Relaxed structures: In4Ga3BP8

One point defect at a time was put into In4Ga3BP8: P vacancy (site 3 of 4); In vacancy (site 2 of 4); O interstitial. The perfect cell has 32 atoms. Its lattice was held, and the atoms relaxed.

In4Ga3BP8 (P2), relaxed in r2SCAN+D3(BJ)-ATM:
{"group": "P2", "cell": {"a": 5.515, "b": 11.154, "c": 5.545, "beta": 90.04}, "sites": [["B", "1d", 0.5, 0.9941, 0.5], ["Ga", "1a", 0, 0.5058, 0], ["Ga", "1a", 0, 0.9947, 0], ["Ga", "1b", 0, 0.7657, 0.5], ["In", "1b", 0, 0.2362, 0.5], ["In", "1c", 0.5, 0.236, 0], ["In", "1c", 0.5, 0.7618, 0], ["In", "1d", 0.5, 0.5054, 0.5], ["P", "2e", 0.2208, 0.635, 0.2485], ["P", "2e", 0.2359, 0.3768, 0.7672], ["P", "2e", 0.2695, 0.8933, 0.7115], ["P", "2e", 0.2818, 0.0951, 0.2784]]}

A neutral P vacancy (site 3 of 4) in In4Ga3BP8 (P2), 32-atom cell, relaxed in r2SCAN (doubtful: the result may have an error that comes from the set-up or the analysis):
31
Lattice="-5.5373 0 -5.562 5.5391 0 -5.5637 0 -11.1888 0" pbc="T T T"
Ga 0.029 -5.524 -11.085
P -1.279 -6.985 -9.818
P 1.244 -4.054 -9.726
P 1.56 -10.064 -9.54
P -1.537 -1.155 -9.501
In 2.763 -5.552 -8.328
Ga -0.058 -2.648 -8.346
In 0.028 -8.473 -8.248
P 1.467 -1.187 -7.203
P -1.585 -10.097 -7.131
P -1.212 -4.149 -6.923
P -4.218 -6.955 -6.844
P 1.498 -7.085 -6.747
In 3.26 -8.81 -5.762
Ga -0.022 -11.168 -5.591
In -2.74 -8.518 -5.556
In -2.802 -2.647 -5.624
In 2.779 -2.645 -5.582
Ga 5.437 -10.997 -5.489
Ga 0.078 -5.608 -5.532
P -1.272 -7.003 -4.206
P 1.215 -4.045 -4.18
P 1.594 -10.055 -4.062
P -1.53 -1.158 -3.963
B -3.089 -0.316 -3.106
In 2.757 -5.545 -2.813
Ga -0.037 -2.604 -2.751
B 2.71 -0.049 -2.801
In -0.092 -8.616 -2.605
P 1.406 -1.086 -1.593
P -1.22 -4.095 -1.363

A neutral P vacancy (site 3 of 4) in In4Ga3BP8 (P2), 32-atom cell, relaxed in PBEsol (doubtful: the result may have an error that comes from the set-up or the analysis):
31
Lattice="-5.5167 0 -5.5391 5.5186 0 -5.541 0 -11.1291 0" pbc="T T T"
Ga 0.025 -5.496 -11.035
P 1.241 -4.029 -9.683
P 1.552 -10.002 -9.503
P -1.52 -1.119 -9.486
B 2.441 -0.303 -8.621
In 2.754 -5.53 -8.298
Ga -0.063 -2.621 -8.315
In 0.011 -8.429 -8.23
P 1.46 -1.173 -7.17
P -1.587 -10.05 -7.114
P -1.213 -4.125 -6.891
P -4.196 -6.923 -6.803
P 1.479 -7.052 -6.727
In 3.199 -8.772 -5.745
Ga -0.027 -11.11 -5.569
In -2.787 -2.623 -5.593
In 2.772 -2.624 -5.561
Ga 5.447 -10.917 -5.523
In -2.712 -8.473 -5.523
Ga 0.072 -5.586 -5.502
P 4.217 -6.954 -4.252
P -1.242 -6.996 -4.151
P 1.21 -4.019 -4.166
P 1.588 -10.012 -4.037
P -1.524 -1.135 -3.935
In 2.738 -5.513 -2.799
B 2.711 -0.047 -2.801
Ga -0.035 -2.585 -2.742
In -0.077 -8.62 -2.541
P 1.424 -1.077 -1.603
P -1.216 -4.075 -1.36

A neutral P vacancy (site 3 of 4) in In4Ga3BP8 (P2), 32-atom cell, relaxed in r2SCAN+D3(BJ)-ATM (doubtful: the result may have an error that comes from the set-up or the analysis):
31
Lattice="-5.5129 0 -5.5426 5.5172 0 -5.5469 0 -11.1542 0" pbc="T T T"
Ga 0.03 -5.508 -11.048
P -1.277 -6.967 -9.791
P 1.241 -4.04 -9.694
P 1.554 -10.029 -9.51
P -1.525 -1.149 -9.471
In 2.753 -5.537 -8.303
Ga -0.055 -2.638 -8.317
In 0.027 -8.443 -8.221
P 1.464 -1.179 -7.177
P -1.577 -10.066 -7.108
P -1.206 -4.137 -6.9
P -4.204 -6.935 -6.823
P 1.496 -7.065 -6.722
In 3.251 -8.796 -5.754
Ga -0.019 -11.132 -5.572
In -2.787 -2.637 -5.604
In 2.77 -2.636 -5.564
Ga 5.417 -10.964 -5.478
In -2.728 -8.489 -5.538
Ga 0.081 -5.591 -5.512
P -1.263 -6.984 -4.19
P 1.21 -4.029 -4.165
P 1.589 -10.022 -4.051
P -1.518 -1.149 -3.949
B -3.072 -0.31 -3.092
In 2.743 -5.53 -2.806
B 2.7 -0.046 -2.794
Ga -0.036 -2.594 -2.741
In -0.1 -8.604 -2.59
P 1.4 -1.079 -1.586
P -1.214 -4.082 -1.359

A neutral In vacancy (site 2 of 4) in In4Ga3BP8 (P2), 32-atom cell, spin-polarized, relaxed in r2SCAN:
31
Lattice="-5.5373 0 -5.562 5.5391 0 -5.5637 0 -11.1888 0" pbc="T T T"
P -1.295 -6.947 -9.815
P -1.473 -1.223 -9.522
B -2.747 -0.103 -8.352
In 0.001 -8.543 -8.344
In -2.736 -5.479 -8.285
Ga 0.001 -2.695 -8.344
B 2.75 -0.103 -8.336
P 1.475 -1.223 -7.167
P -1.572 -10.134 -7.123
P -4.235 -6.969 -6.851
P 1.298 -6.947 -6.873
P -1.36 -3.933 -6.84
In -2.768 -8.544 -5.562
In 2.77 -8.536 -5.563
Ga -0.073 -5.469 -5.618
In 2.77 -2.683 -5.563
Ga -0.051 -0.119 -5.599
Ga -5.464 -5.469 -5.507
Ga -5.486 -0.119 -5.525
P -1.301 -6.969 -4.274
P -4.176 -3.933 -4.285
P 1.224 -4.114 -4.194
P 1.539 -10.167 -4.011
P -3.964 -10.134 -4.002
P -1.512 -1.223 -3.931
In 0 -8.541 -2.781
In -2.8 -5.479 -2.84
Ga 0 -2.682 -2.781
P -1.538 -10.167 -1.552
P 1.512 -1.223 -1.632
P -1.223 -4.114 -1.369

A neutral In vacancy (site 2 of 4) in In4Ga3BP8 (P2), 32-atom cell, spin-polarized, relaxed in PBEsol (doubtful):
31
Lattice="-5.5167 0 -5.5391 5.5186 0 -5.541 0 -11.1291 0" pbc="T T T"
P -1.268 -6.904 -9.78
P -1.47 -1.197 -9.489
In 0.001 -8.516 -8.31
In -2.724 -5.448 -8.265
Ga 0.001 -2.65 -8.31
B -2.755 -0.115 -8.311
B 2.757 -0.115 -8.309
P -1.574 -10.099 -7.095
P 1.473 -1.197 -7.131
P -4.214 -6.93 -6.824
P 1.271 -6.904 -6.84
P -1.395 -3.865 -6.818
Ga -0.101 -5.414 -5.602
In -2.758 -8.508 -5.54
In 2.76 -8.482 -5.541
Ga -5.415 -5.414 -5.477
In 2.76 -2.66 -5.541
Ga -5.444 -0.137 -5.541
Ga -0.072 -0.137 -5.538
P -1.302 -6.93 -4.255
P -4.121 -3.865 -4.261
P 1.212 -4.091 -4.183
P -3.941 -10.099 -3.984
P 1.542 -10.116 -3.992
P -1.56 -1.281 -3.939
In 0 -8.5 -2.77
In -2.791 -5.448 -2.815
Ga 0 -2.652 -2.77
P 1.561 -1.281 -1.601
P -1.541 -10.116 -1.548
P -1.211 -4.091 -1.358

A neutral In vacancy (site 2 of 4) in In4Ga3BP8 (P2), 32-atom cell, spin-polarized, relaxed in r2SCAN+D3(BJ)-ATM:
31
Lattice="-5.5129 0 -5.5426 5.5172 0 -5.5469 0 -11.1542 0" pbc="T T T"
P -1.286 -6.919 -9.781
P -1.462 -1.22 -9.49
In 0.003 -8.518 -8.317
In -2.723 -5.458 -8.253
Ga 0.003 -2.696 -8.317
B -2.734 -0.107 -8.323
B 2.74 -0.107 -8.311
P -1.563 -10.105 -7.098
P 1.468 -1.22 -7.144
P 1.292 -6.919 -6.853
P -4.217 -6.947 -6.828
P -1.371 -3.903 -6.805
Ga -0.079 -5.448 -5.603
Ga -0.052 -0.123 -5.579
In -2.755 -8.52 -5.544
In 2.76 -8.509 -5.546
Ga -5.432 -5.448 -5.484
In 2.76 -2.676 -5.546
Ga -5.459 -0.123 -5.508
P -1.294 -6.947 -4.26
P -4.14 -3.903 -4.282
P 1.217 -4.102 -4.181
P -3.948 -10.105 -3.989
P 1.533 -10.139 -4
P -1.513 -1.229 -3.925
In 0.001 -8.518 -2.772
In -2.788 -5.458 -2.834
Ga 0.001 -2.67 -2.772
P 1.515 -1.229 -1.62
P -1.531 -10.139 -1.544
P -1.215 -4.102 -1.364

A neutral O interstitial in In4Ga3BP8 (P2), 32-atom cell, relaxed in r2SCAN:
33
Lattice="-5.5373 0 -5.562 5.5391 0 -5.5637 0 -11.1888 0" pbc="T T T"
P 1.222 -4.093 -9.728
P -1.368 -1.148 -9.538
In 0.106 -8.54 -8.437
B -2.691 -0.053 -8.38
Ga -0.11 -2.758 -8.317
O 1.728 -0.287 -7.679
P -1.432 -10.131 -7.173
P 1.349 -6.968 -6.893
P -1.32 -4.166 -6.926
P 1.163 -1.516 -6.808
In -2.61 -8.424 -5.754
Ga -5.416 -11.165 -5.634
In 2.828 -8.552 -5.629
Ga -5.519 -5.534 -5.566
Ga 0.044 -5.522 -5.6
In -2.788 -2.656 -5.55
In 2.908 -2.711 -5.475
Ga -0.122 -0.124 -5.409
P 4.24 -6.971 -4.285
P -1.236 -6.942 -4.292
P -3.84 -9.937 -4.239
P 1.234 -4.068 -4.202
P 1.624 -10.145 -4.078
P -1.549 -1.196 -3.896
B -2.718 -11.048 -2.893
In 0.118 -8.511 -2.855
In 2.739 -5.555 -2.838
In -2.728 -5.533 -2.804
Ga 0.036 -2.598 -2.785
P -1.416 -10.036 -1.61
P 1.562 -1.178 -1.649
P -1.176 -4.085 -1.404
P 1.319 -6.932 -1.337

A neutral O interstitial in In4Ga3BP8 (P2), 32-atom cell, relaxed in PBEsol:
33
Lattice="-5.5167 0 -5.5391 5.5186 0 -5.541 0 -11.1291 0" pbc="T T T"
P 1.218 -4.069 -9.681
P -1.346 -1.126 -9.475
In 0.111 -8.496 -8.412
Ga -0.118 -2.758 -8.263
B -2.673 -0.049 -8.338
O 1.663 -0.289 -7.698
P -1.412 -10.084 -7.149
P 1.345 -6.935 -6.866
P -1.342 -4.163 -6.895
P 1.162 -1.517 -6.764
In -2.576 -8.368 -5.747
Ga -5.389 -11.099 -5.603
In 2.815 -8.514 -5.603
Ga 0.045 -5.491 -5.581
Ga -5.498 -5.505 -5.538
In 2.935 -2.677 -5.451
In -2.779 -2.637 -5.525
Ga -0.117 -0.122 -5.374
P -1.22 -6.908 -4.263
P 4.217 -6.937 -4.266
P -3.806 -9.87 -4.231
P 1.232 -4.022 -4.209
P 1.627 -10.099 -4.047
P -1.554 -1.182 -3.872
B -2.728 -10.988 -2.889
In 0.109 -8.489 -2.832
In -2.714 -5.504 -2.791
In 2.701 -5.528 -2.842
Ga 0.044 -2.569 -2.779
P -1.433 -10.011 -1.602
P 1.568 -1.158 -1.645
P -1.159 -4.061 -1.406
P 1.305 -6.905 -1.332

A neutral O interstitial in In4Ga3BP8 (P2), 32-atom cell, relaxed in r2SCAN+D3(BJ)-ATM:
33
Lattice="-5.5129 0 -5.5426 5.5172 0 -5.5469 0 -11.1542 0" pbc="T T T"
P 1.218 -4.081 -9.694
P -1.353 -1.142 -9.504
In 0.109 -8.516 -8.411
B -2.675 -0.054 -8.351
Ga -0.108 -2.752 -8.286
O 1.706 -0.278 -7.658
P -1.419 -10.102 -7.149
P 1.345 -6.946 -6.871
P -1.318 -4.156 -6.904
P 1.159 -1.511 -6.782
In -2.59 -8.395 -5.74
Ga -5.39 -11.131 -5.613
In 2.816 -8.529 -5.612
Ga 0.046 -5.503 -5.584
Ga -5.496 -5.519 -5.544
In 2.908 -2.698 -5.46
In -2.776 -2.649 -5.53
Ga -0.122 -0.125 -5.386
P 4.22 -6.951 -4.271
P -1.226 -6.92 -4.276
P -3.819 -9.903 -4.23
P 1.23 -4.048 -4.195
P 1.618 -10.118 -4.065
P -1.547 -1.193 -3.878
B -2.711 -11.012 -2.883
In 0.118 -8.489 -2.845
In -2.714 -5.517 -2.794
In 2.721 -5.537 -2.834
Ga 0.037 -2.589 -2.777
P -1.411 -10.011 -1.603
P 1.557 -1.174 -1.644
P -1.167 -4.073 -1.401
P 1.312 -6.912 -1.333
